Relaxed structures: PtPdSi2

Biaxial strain was applied to PtPdSi2 in the (100) plane. Positive strain is tensile. Indices refer to the conventional cell of the ordered crystal (Pmn21). The atoms and the rest of the lattice relaxed, so that the only stress is the imposed one.

PtPdSi2 (Pmn21), +0.8% biaxial strain in the (100) plane, relaxed in PBEsol (GPAW):
{"group": "Pmn2_1", "cell": {"a": 3.503, "b": 5.605, "c": 6.055}, "sites": [["Pd", "2a", 0, 0.2524, 0.6918], ["Pt", "2a", 0, 0.751, 0.8085], ["Si", "2a", 0, 0.4265, 0.0776], ["Si", "2a", 0, 0.932, 0.4221]]}

PtPdSi2 (Pmn21), +1.6% biaxial strain in the (100) plane, relaxed in PBEsol (GPAW):
{"group": "Pmn2_1", "cell": {"a": 3.466, "b": 5.65, "c": 6.103}, "sites": [["Pd", "2a", 0, 0.2522, 0.6925], ["Pt", "2a", 0, 0.7504, 0.808], ["Si", "2a", 0, 0.427, 0.0752], ["Si", "2a", 0, 0.9332, 0.4242]]}

PtPdSi2 (Pmn21), +2.4% biaxial strain in the (100) plane, relaxed in PBEsol (GPAW):
{"group": "Pmn2_1", "cell": {"a": 3.428, "b": 5.694, "c": 6.151}, "sites": [["Pd", "2a", 0, 0.2519, 0.6932], ["Pt", "2a", 0, 0.7496, 0.8075], ["Si", "2a", 0, 0.4275, 0.073], ["Si", "2a", 0, 0.9343, 0.4263]]}

PtPdSi2 (Pmn21), +2.4% biaxial strain in the (100) plane, other dimensions held, relaxed in PBEsol (GPAW):
{"group": "Pmn2_1", "cell": {"a": 3.539, "b": 5.694, "c": 6.151}, "sites": [["Pd", "2a", 0, 0.2491, 0.6938], ["Pt", "2a", 0, 0.7471, 0.8065], ["Si", "2a", 0, 0.4285, 0.0773], ["Si", "2a", 0, 0.9359, 0.4224]]}
